Relaxed structures: ScAgMo2O8

In ScAgMo2O8, every Sc atom was replaced by Al, Y or Lu. Each began in the structure of ScAgMo2O8, and the atoms and the lattice relaxed within its symmetry.

ScAgMo2O8 (P-3m1), unstable to distortion according to a learned potential, relaxed in PBEsol:
{"group": "P-3m1", "cell": {"a": 5.812, "c": 6.28}, "sites": [["Ag", "1a", 0, 0, 0], ["Mo", "2d", "1/3", "2/3", 0.2095], ["O", "2d", "1/3", "2/3", 0.9368], ["O", "6i", 0.1645, 0.329, 0.299], ["Sc", "1b", 0, 0, 0.5]]}

ScAgMo2O8 (P-3m1), unstable to distortion according to a learned potential, relaxed in r2SCAN:
{"group": "P-3m1", "cell": {"a": 5.807, "c": 6.4}, "sites": [["Ag", "1a", 0, 0, 0], ["Mo", "2d", "1/3", "2/3", 0.2128], ["O", "2d", "1/3", "2/3", 0.9453], ["O", "6i", 0.1648, 0.3296, 0.3013], ["Sc", "1b", 0, 0, 0.5]]}

ScAgMo2O8 (P-3m1), unstable to distortion according to a learned potential, relaxed in r2SCAN+rVV10:
{"group": "P-3m1", "cell": {"a": 5.792, "c": 6.311}, "sites": [["Ag", "1a", 0, 0, 0], ["Mo", "2d", "1/3", "2/3", 0.2088], ["O", "2d", "1/3", "2/3", 0.9372], ["O", "6i", 0.1647, 0.3293, 0.2991], ["Sc", "1b", 0, 0, 0.5]]}

AlAgMo2O8 (P-3m1), unstable to distortion according to a learned potential, relaxed in PBEsol:
{"group": "P-3m1", "cell": {"a": 5.564, "c": 6.245}, "sites": [["Ag", "1a", 0, 0, 0], ["Al", "1b", 0, 0, 0.5], ["Mo", "2d", "1/3", "2/3", 0.229], ["O", "2d", "1/3", "2/3", 0.9541], ["O", "6i", 0.1576, 0.3153, 0.3199]]}

AlAgMo2O8 (P-3m1), unstable to distortion according to a learned potential, relaxed in r2SCAN:
{"group": "P-3m1", "cell": {"a": 5.555, "c": 6.332}, "sites": [["Ag", "1a", 0, 0, 0], ["Al", "1b", 0, 0, 0.5], ["Mo", "2d", "1/3", "2/3", 0.2328], ["O", "2d", "1/3", "2/3", 0.9617], ["O", "6i", 0.1577, 0.3154, 0.3228]]}

AlAgMo2O8 (P-3m1), unstable to distortion according to a learned potential, relaxed in r2SCAN+rVV10:
{"group": "P-3m1", "cell": {"a": 5.539, "c": 6.249}, "sites": [["Ag", "1a", 0, 0, 0], ["Al", "1b", 0, 0, 0.5], ["Mo", "2d", "1/3", "2/3", 0.2289], ["O", "2d", "1/3", "2/3", 0.9538], ["O", "6i", 0.1576, 0.3152, 0.321]]}

YAgMo2O8 (P-3m1), unstable to distortion according to a learned potential, relaxed in PBEsol:
{"group": "P-3m1", "cell": {"a": 5.957, "c": 6.426}, "sites": [["Ag", "1a", 0, 0, 0], ["Mo", "2d", "1/3", "2/3", 0.1934], ["O", "2d", "1/3", "2/3", 0.9272], ["O", "6i", 0.1686, 0.3373, 0.2818], ["Y", "1b", 0, 0, 0.5]]}

YAgMo2O8 (P-3m1), unstable to distortion according to a learned potential, relaxed in r2SCAN:
{"group": "P-3m1", "cell": {"a": 5.955, "c": 6.554}, "sites": [["Ag", "1a", 0, 0, 0], ["Mo", "2d", "1/3", "2/3", 0.1967], ["O", "2d", "1/3", "2/3", 0.9357], ["O", "6i", 0.169, 0.3381, 0.2842], ["Y", "1b", 0, 0, 0.5]]}

YAgMo2O8 (P-3m1), unstable to distortion according to a learned potential, relaxed in r2SCAN+rVV10:
{"group": "P-3m1", "cell": {"a": 5.936, "c": 6.467}, "sites": [["Ag", "1a", 0, 0, 0], ["Mo", "2d", "1/3", "2/3", 0.1924], ["O", "2d", "1/3", "2/3", 0.9277], ["O", "6i", 0.1688, 0.3376, 0.2816], ["Y", "1b", 0, 0, 0.5]]}

LuAgMo2O8 (P-3m1), unstable to distortion according to a learned potential, relaxed in PBEsol:
{"group": "P-3m1", "cell": {"a": 5.919, "c": 6.377}, "sites": [["Ag", "1a", 0, 0, 0], ["Lu", "1b", 0, 0, 0.5], ["Mo", "2d", "1/3", "2/3", 0.1988], ["O", "2d", "1/3", "2/3", 0.9305], ["O", "6i", 0.1675, 0.3351, 0.2876]]}

LuAgMo2O8 (P-3m1), unstable to distortion according to a learned potential, relaxed in r2SCAN:
{"group": "P-3m1", "cell": {"a": 5.914, "c": 6.493}, "sites": [["Ag", "1a", 0, 0, 0], ["Lu", "1b", 0, 0, 0.5], ["Mo", "2d", "1/3", "2/3", 0.2023], ["O", "2d", "1/3", "2/3", 0.9389], ["O", "6i", 0.1678, 0.3357, 0.2903]]}

LuAgMo2O8 (P-3m1), unstable to distortion according to a learned potential, relaxed in r2SCAN+rVV10:
{"group": "P-3m1", "cell": {"a": 5.896, "c": 6.402}, "sites": [["Ag", "1a", 0, 0, 0], ["Lu", "1b", 0, 0, 0.5], ["Mo", "2d", "1/3", "2/3", 0.1981], ["O", "2d", "1/3", "2/3", 0.9306], ["O", "6i", 0.1676, 0.3352, 0.2879]]}

AlAgMo2O8 (P-3m1), held on the lattice of ScAgMo2O8, relaxed in HSE06:
{"group": "P-3m1", "cell": {"a": 5.804, "c": 6.573}, "sites": [["Ag", "1a", 0, 0, 0], ["Al", "1b", 0, 0, 0.5], ["Mo", "2d", "1/3", "2/3", 0.2594], ["O", "2d", "1/3", "2/3", 0.0026], ["O", "6i", 0.1615, 0.3231, 0.3347]]}

AlAgMo2O8 (P-3m1), held on the lattice of ScAgMo2O8, relaxed in PBEsol:
{"group": "P-3m1", "cell": {"a": 5.812, "c": 6.28}, "sites": [["Ag", "1a", 0, 0, 0], ["Al", "1b", 0, 0, 0.5], ["Mo", "2d", "1/3", "2/3", 0.246], ["O", "2d", "1/3", "2/3", 0.9747], ["O", "6i", 0.1602, 0.3205, 0.3253]]}

AlAgMo2O8 (P-3m1), held on the lattice of ScAgMo2O8, relaxed in r2SCAN:
{"group": "P-3m1", "cell": {"a": 5.807, "c": 6.4}, "sites": [["Ag", "1a", 0, 0, 0], ["Al", "1b", 0, 0, 0.5], ["Mo", "2d", "1/3", "2/3", 0.2505], ["O", "2d", "1/3", "2/3", 0.9844], ["O", "6i", 0.1603, 0.3207, 0.3288]]}

AlAgMo2O8 (P-3m1), held on the lattice of ScAgMo2O8, relaxed in r2SCAN+rVV10:
{"group": "P-3m1", "cell": {"a": 5.792, "c": 6.312}, "sites": [["Ag", "1a", 0, 0, 0], ["Al", "1b", 0, 0, 0.5], ["Mo", "2d", "1/3", "2/3", 0.2464], ["O", "2d", "1/3", "2/3", 0.9763], ["O", "6i", 0.1601, 0.3202, 0.3264]]}
